Relaxed structures: Mg3NP

One point defect at a time was put into Mg3NP: P-on-N antisite; H interstitial. The perfect cell has 40 atoms. Its lattice was held, and the atoms relaxed.

A neutral P-on-N antisite in Mg3NP (Pnma), 40-atom cell, relaxed in PBE (VASP):
{"group": "P-1", "cell": {"a": 8.381, "b": 8.381, "c": 10.25, "alpha": 114.1, "beta": 114.1, "gamma": 90.06}, "sites": [["Mg", "2i", 0.0206, 0.7458, 0.0455], ["Mg", "2i", 0.0701, 0.6651, 0.7718], ["Mg", "2i", 0.0823, 0.2563, 0.5548], ["Mg", "2i", 0.1447, 0.0707, 0.7509], ["Mg", "2i", 0.24, 0.9365, 0.4751], ["Mg", "2i", 0.2458, 0.0187, 0.0389], ["Mg", "2i", 0.2608, 0.4837, 0.9688], ["Mg", "2i", 0.297, 0.5793, 0.5523], ["Mg", "2i", 0.3398, 0.4084, 0.2467], ["Mg", "2i", 0.4056, 0.8542, 0.2499], ["Mg", "2i", 0.4381, 0.2376, 0.4792], ["Mg", "2i", 0.4825, 0.7591, 0.9687], ["N", "1b", 0, 0, 0.5], ["N", "1f", 0.5, 0, 0.5], ["N", "1h", 0.5, 0.5, 0.5], ["N", "2i", 0.2473, 0.7504, 0.0018], ["N", "2i", 0.2481, 0.2469, 0.998], ["P", "1g", 0, 0.5, 0.5], ["P", "2i", 0.1133, 0.6159, 0.2466], ["P", "2i", 0.1212, 0.1023, 0.2481], ["P", "2i", 0.4001, 0.8977, 0.7609], ["P", "2i", 0.4026, 0.3918, 0.7618]]}

A neutral H interstitial in Mg3NP (Pnma), 40-atom cell, relaxed in PBE (VASP):
41
Lattice="-5.9229 0 -5.9294 5.9229 0 -5.9294 5.9229 -8.3656 0" pbc="T T T"
Mg 4.239 -3.977 -10.173
P 2.948 -6.29 -9.04
P 2.839 -2.103 -8.964
N 5.918 -4.188 -8.88
Mg 0.241 -2.103 -8.934
N -0.014 -0.002 -8.882
Mg 5.605 -6.285 -8.847
H 4.14 -2.109 -7.681
Mg 1.72 -8.138 -7.636
Mg 7.616 -8.129 -7.635
Mg 1.692 -4.444 -7.634
Mg -1.254 -3.988 -7.182
Mg -1.253 -0.219 -7.181
Mg 4.732 -4.015 -7.131
Mg 4.732 -0.19 -7.131
Mg 2.68 -2.103 -6.05
P 0.023 -6.284 -6.036
P 5.946 -6.287 -6.037
N 2.976 -4.187 -5.955
Mg -3.266 -2.103 -6.006
N 2.976 -0.019 -5.954
N -2.949 -0.005 -5.942
Mg 3.27 -6.286 -5.844
Mg 9.192 -6.286 -5.843
P 0.01 -2.103 -5.807
P 5.952 -2.103 -5.751
Mg 1.275 -8.203 -4.652
Mg 7.196 -8.181 -4.665
Mg 1.274 -4.391 -4.664
Mg 7.199 -4.368 -4.65
Mg 4.216 -3.969 -4.218
Mg -1.684 -0.229 -4.242
Mg 4.215 -0.236 -4.217
P 2.948 -6.282 -3.111
N 5.909 -4.204 -2.953
Mg 0.313 -2.103 -2.988
N -0.005 -0.018 -2.951
Mg 5.605 -6.287 -2.919
P 2.968 -2.103 -2.847
Mg 1.72 -4.434 -1.706
N 2.974 -4.201 -0.013
